Relaxed structures: TaSiC2

The amount of V in TaSiC2 was varied, by putting it in place of one Ta atom (site 2 of 2) in cells of 32 and 16 atoms. In each cell the atoms and the lattice relaxed.

V substituting for Ta (site 2 of 2) in TaSiC2 (P3m1), 12.5% V, relaxed in PBEsol (VASP):
{"group": "P3m1", "cell": {"a": 6.373, "c": 10.862}, "sites": [["C", "1a", 0, 0, 0.0246], ["C", "1a", 0, 0, 0.4848], ["C", "1b", "1/3", "2/3", 0.7474], ["C", "1c", "2/3", "1/3", 0.2525], ["C", "3d", 0.0005, 0.5003, 0.4797], ["C", "3d", 0.1663, 0.3327, 0.2529], ["C", "3d", 0.3162, 0.1581, 0.7463], ["C", "3d", 0.5002, 0.0003, 0.0243], ["Si", "1a", 0, 0, 0.2003], ["Si", "1c", "2/3", "1/3", 0.4306], ["Si", "3d", 0.0002, 0.5001, 0.2006], ["Si", "3d", 0.1657, 0.3314, 0.4313], ["Ta", "1b", "1/3", "2/3", 0.9386], ["Ta", "3d", 0.3332, 0.1666, 0.9381], ["Ta", "3d", 0.502, 0.0041, 0.6772], ["V", "1a", 0, 0, 0.6777]]}

V substituting for Ta (site 2 of 2) in TaSiC2 (P3m1), 25% V, relaxed in PBEsol (VASP):
16
Lattice="-1.5875 2.7497 0 -1.5875 -2.7497 0 0 0 21.5555" pbc="T T T"
C -1.588 -0.917 0.358
Si -1.588 -0.917 2.271
C -1.588 0.917 2.84
Si -1.588 0.917 4.778
C -1.588 -0.917 5.313
V -1.588 -0.917 7.334
C 0 0 7.902
Ta 0 0 9.989
C -1.588 -0.917 10.923
Si -1.588 -0.917 12.836
C -1.588 0.917 13.408
Si -1.588 0.917 15.344
C -1.588 -0.917 15.891
Ta -1.588 -0.917 18.054
C 0 0 18.889
Ta 0 0 20.967
